Monoclinic Y3Al2InN6 from first principles

Y3Al2InN6 was derived from Y3Sc2InN6 (C2/m; itself made from ScN by substitution) by replacing Sc by Al.

Structure relaxed by r2SCAN in our DFT code. Relaxed separately: the hybrid HSE06 (our DFT code) and PBEsol (our DFT code).

Computing times, on virtual CPUs of a shared AMD EPYC server
Method | k-points | One run
r2SCAN (our DFT code) | 6×6×4 | 54 s on 1 CPU
PBEsol (our DFT code) | 6×6×4 | 32 s on 1 CPU
r2SCAN+D3(BJ)-ATM (our DFT code) | 6×6×4 | 33 s on 1 CPU
TM (VASP) | 6×6×4 | not given
r2SCAN0 (our DFT code) | 4×4×3 | 76 s on 1 CPU
HSE06 (our DFT code) | 4×4×3 | 56 s on 1 CPU
One run is the wall time to compute the 12-atom cell from scratch, at fixed geometry with those k-points, plus any analysis of its bands, orbitals and charges, which differs between methods. Semilocal runs correct the energies, forces and stresses of r2SCAN0 (our DFT code) and HSE06 (our DFT code) for a coarse k-mesh, and a single run's time leaves them out.

A machine-learned potential finds that this structure, once disturbed, distorts and gains at least 111 meV per atom. The HSE06 k-mesh is coarse, which can put its gap about 0.05 eV off.

Property | r2SCAN | HSE06 | PBEsol
Band gap (eV) | 1.50 | 2.11 | 1.01
Formation energy (eV/atom) | −1.186 | −1.054 | −1.101
Volume per atom (Å³) | 12.58 | 12.44 | 12.39
Harmonic-mean electron mass (m_e) | 0.475 | 0.449 | 0.435
Harmonic-mean hole mass (m_e) | 0.59 | 0.56 | 0.59
Long-wavelength refractive index | 2.74 | n/a | 2.92

In r2SCAN the gap is indirect; the valence edge is mainly N p; the conduction edge is mainly Y d. r2SCAN0 typically makes a semiconductor's gap 0.7 eV too wide. The hybrid r2SCAN0 in our DFT code disagrees on the band gap, giving 3.09 eV.

At 0 K, r2SCAN finds it unstable, with imaginary vibration at the zone centre (down to 321i cm⁻¹).

The crystal is monoclinic (C2/m). Its primitive cell in POSCAR format:
Y3Al2InN6
1.0
5.1487 -2.3599 0.0387
5.1487 2.3599 0.0387
-2.0132 0 6.1957
N Al Y In
6 2 3 1
Direct
0.6788 0.6788 0.8219
0 0 0
0.3212 0.3212 0.1781
0.6748 0.6748 0.3606
0 0 0.5
0.3252 0.3252 0.6394
0.8142 0.8142 0.6528
0.1858 0.1858 0.3472
0.1621 0.1621 0.82
0.5 0.5 0
0.8379 0.8379 0.18
0.5 0.5 0.5